Relaxed structures: LiLaSn2

Films of LiLaSn2 were cut with (001) or (100) faces. Each has the bulk's composition, and bare surfaces. The in-plane lattice was held at the bulk's, and all atoms relaxed.

LiLaSn2 (Cmcm), relaxed in r2SCAN:
{"group": "Cmcm", "cell": {"a": 4.626, "b": 19.256, "c": 4.546}, "sites": [["La", "4c", 0, 0.3928, 0.75], ["Li", "4c", 0, 0.1763, 0.75], ["Sn", "4c", 0, 0.0435, 0.75], ["Sn", "4c", 0, 0.2505, 0.25]]}

LiLaSn2 (Cmcm), relaxed in PBEsol:
{"group": "Cmcm", "cell": {"a": 4.524, "b": 19.049, "c": 4.514}, "sites": [["La", "4c", 0, 0.3933, 0.75], ["Li", "4c", 0, 0.1757, 0.75], ["Sn", "4c", 0, 0.0436, 0.75], ["Sn", "4c", 0, 0.2501, 0.25]]}

The (001) surface of LiLaSn2 (Cmcm), 11.3 Å film, relaxed in r2SCAN:
20
Lattice="9.9007 -0.026 0 -1.0691 4.5012 0 0 0 22.027" pbc="T T F"
Li 3.207 0.762 5.942
Sn 0.515 0.122 6.303
Sn 4.378 3.417 6.371
La 7.423 1.763 6.601
Sn 4.6 1.093 8.496
La 1.48 2.729 8.622
Li 5.546 3.695 8.785
Sn 8.083 4.297 8.78
Sn 0.894 0.212 11.014
Li 3.396 0.807 11.014
La 7.355 1.747 11.014
Sn 4.165 3.367 11.014
Li 5.546 3.695 13.242
Sn 8.083 4.297 13.247
La 1.48 2.729 13.405
Sn 4.6 1.093 13.531
La 7.423 1.763 15.426
Sn 0.515 0.122 15.724
Sn 4.378 3.417 15.656
Li 3.207 0.762 16.085

The (001) surface of LiLaSn2 (Cmcm), 11.3 Å film, relaxed in PBEsol:
20
Lattice="9.7897 0 0 -1.0455 4.402 0 0 0 22.027" pbc="T T F"
Li 3.189 0.757 5.99
Sn 0.521 0.124 6.325
Sn 4.346 3.357 6.421
La 7.333 1.742 6.651
Sn 4.545 1.079 8.543
La 1.455 2.671 8.655
Li 5.501 3.632 8.812
Sn 8.001 4.225 8.788
Sn 0.882 0.209 11.014
Li 3.337 0.793 11.014
La 7.292 1.732 11.014
Sn 4.123 3.304 11.014
Li 5.501 3.632 13.215
Sn 8.001 4.225 13.239
La 1.455 2.671 13.372
Sn 4.545 1.079 13.484
La 7.333 1.742 15.376
Sn 4.346 3.357 15.606
Sn 0.521 0.124 15.702
Li 3.189 0.757 16.037

The (100) surface of LiLaSn2 (Cmcm), 11.3 Å film, relaxed in r2SCAN:
40
Lattice="19.2535 0 0 0 4.5454 0 0 0 22.0493" pbc="T T F"
Li 13.105 1.136 5.828
Li 6.149 3.409 5.828
Sn 4.545 1.136 6.31
Sn 14.709 3.409 6.31
Sn 10.445 1.136 6.622
Sn 8.808 3.409 6.622
La 17.085 1.136 6.682
La 2.169 3.409 6.682
Sn 14.383 1.136 8.545
Sn 4.87 3.409 8.545
Sn 0.849 1.136 8.738
La 7.476 1.136 8.685
La 11.777 3.409 8.685
Sn 18.405 3.409 8.738
Li 3.426 1.136 8.792
Li 15.827 3.409 8.792
Sn 4.822 1.136 11.025
Sn 10.473 1.136 11.025
Li 13.086 1.136 11.025
La 17.147 1.136 11.025
La 2.107 3.409 11.025
Li 6.168 3.409 11.025
Sn 8.781 3.409 11.025
Sn 14.432 3.409 11.025
Sn 0.849 1.136 13.311
Li 3.426 1.136 13.257
Li 15.827 3.409 13.257
Sn 18.405 3.409 13.311
La 7.476 1.136 13.365
La 11.777 3.409 13.365
Sn 14.383 1.136 13.505
Sn 4.87 3.409 13.505
Sn 10.445 1.136 15.427
La 17.085 1.136 15.367
La 2.169 3.409 15.367
Sn 8.808 3.409 15.427
Sn 4.545 1.136 15.74
Sn 14.709 3.409 15.74
Li 13.105 1.136 16.221
Li 6.149 3.409 16.221

The (100) surface of LiLaSn2 (Cmcm), 11.3 Å film, relaxed in PBEsol:
40
Lattice="19.0494 0 0 0 4.5137 0 0 0 22.0493" pbc="T T F"
Li 12.969 1.128 5.915
Li 6.081 3.385 5.915
Sn 4.477 1.128 6.384
Sn 14.572 3.385 6.384
Sn 10.347 1.128 6.77
La 16.943 1.128 6.775
La 2.107 3.385 6.775
Sn 8.702 3.385 6.77
Sn 14.235 1.128 8.591
Sn 4.815 3.385 8.591
La 7.392 1.128 8.748
La 11.657 3.385 8.748
Sn 0.841 1.128 8.806
Li 3.381 1.128 8.833
Li 15.668 3.385 8.833
Sn 18.208 3.385 8.806
Sn 4.779 1.128 11.025
Sn 10.365 1.128 11.025
Li 12.939 1.128 11.025
La 16.974 1.128 11.025
La 2.076 3.385 11.025
Li 6.11 3.385 11.025
Sn 8.684 3.385 11.025
Sn 14.27 3.385 11.025
Sn 0.841 1.128 13.244
Li 3.381 1.128 13.216
Li 15.668 3.385 13.216
Sn 18.208 3.385 13.244
La 7.392 1.128 13.301
La 11.657 3.385 13.301
Sn 14.235 1.128 13.458
Sn 4.815 3.385 13.458
Sn 10.347 1.128 15.279
La 16.943 1.128 15.275
La 2.107 3.385 15.275
Sn 8.702 3.385 15.279
Sn 4.477 1.128 15.665
Sn 14.572 3.385 15.665
Li 12.969 1.128 16.134
Li 6.081 3.385 16.134
